Monoclinic MgLi2SiSe2S2 from first principles

This crystal was modelled from MgCu2SiS4 (I-42m) by replacing Cu by Li, then replacing 50% of the S by Se in an ordered pattern.

The geometry is from PBEsol (VASP, 520 eV cutoff) under symmetry constraints. Values from the hybrid HSE06 (VASP) and the machine-learned potential PET-OMat-S follow a separate relaxation.

Computing times, on virtual CPUs of a shared Intel Xeon server
Method | k-points | One run
PBEsol (VASP) | 6×6×6 | not given
r2SCAN (GPAW) | 6×6×6 | 3.3 min on 6 CPUs
TASK (GPAW) | 6×6×6 | 3.7 min on 2 CPUs
RS-DDH (VASP) | 3×3×3 | not given
HSE06 (VASP) | 3×3×3 | not given
PET-OMat-S | n/a | under 1 s on 1 CPU
One run is the wall time to compute the 8-atom cell from scratch, at fixed geometry with those k-points, plus any analysis of its bands, orbitals and charges, which differs between methods. One run of RS-DDH (VASP) leaves out the run for its permittivity. Semilocal runs correct the energies, forces and stresses of HSE06 (VASP) for a coarse k-mesh, and a single run's time leaves them out.

The formation energy's elemental references include the S8 molecule. The HSE06 k-mesh is coarse, which can put its gap about 0.05 eV off.

The crystal is monoclinic (C2). Its primitive cell in fractional coordinates:
a, b, c = 6.787, 6.87, 6.787 Å; α, β, γ = 132.41°, 131.96°, 69.69°
Mg 0.0099 0 0.0099
Si 0.4877 0.5 0.9877
S 0.1577 0.6115 0.9995
S 0.3879 0.3885 0.5462
Se 0.597 0.1524 0.0005
Se 0.8481 0.8476 0.4446
Li 0.2563 0.7238 0.4792
Li 0.7554 0.2762 0.5324

Li has 2 S at 2.39 to 2.40 and 2 Se at 2.49 to 2.50 Å; Mg has 2 S at 2.47 and 2 Se at 2.60 Å; Si has 2 S at 2.14 and 2 Se at 2.29 Å.

At 0 K, PBEsol finds no imaginary vibration at the zone centre.

Property | Method and value
Band gap (eV) | PBEsol gives 2.70, HSE06 gives 3.86
Formation energy (eV/atom) | PBEsol gives −1.060, HSE06 gives −1.180, PET-OMat-S gives −1.071
Volume per atom (Å³) | PBEsol gives 21.32, HSE06 gives 21.56, PET-OMat-S gives 22.03
Bulk modulus (GPa) | PBEsol gives 42, PET-OMat-S gives 40
Harmonic-mean electron mass (m_e) | PBEsol gives 0.279, HSE06 gives 0.299
Harmonic-mean hole mass (m_e) | PBEsol gives 1.34, HSE06 gives 1.28

In PBEsol the gap is indirect; the valence edge is mainly Se p and S p.